Relaxed structures: InAs

A uniaxial stress strained InAs along [111]. Positive strain is tensile. The atoms and the rest of the lattice relaxed, so that the only stress is the imposed one.

InAs (F-43m), -0.75% uniaxial strain along [111], relaxed in PBE (Quantum ESPRESSO):
{"group": "R3m", "cell": {"a": 4.384, "c": 10.638}, "sites": [["As", "3a", 0, 0, 0.0006], ["In", "3a", 0, 0, 0.7494]]}

InAs (F-43m), +0.75% uniaxial strain along [111], relaxed in PBE (Quantum ESPRESSO):
{"group": "R3m", "cell": {"a": 4.368, "c": 10.799}, "sites": [["As", "3a", 0, 0, 0.0005], ["In", "3a", 0, 0, 0.2495]]}

InAs (F-43m), +1.5% uniaxial strain along [111], relaxed in PBE (Quantum ESPRESSO):
{"group": "R3m", "cell": {"a": 4.361, "c": 10.88}, "sites": [["As", "3a", 0, 0, 0.0009], ["In", "3a", 0, 0, 0.2491]]}

InAs (F-43m), +1.5% uniaxial strain along [111], other dimensions held, relaxed in PBE (Quantum ESPRESSO):
{"group": "R3m", "cell": {"a": 4.376, "c": 10.88}, "sites": [["As", "3a", 0, 0, 0.9993], ["In", "3a", 0, 0, 0.7507]]}
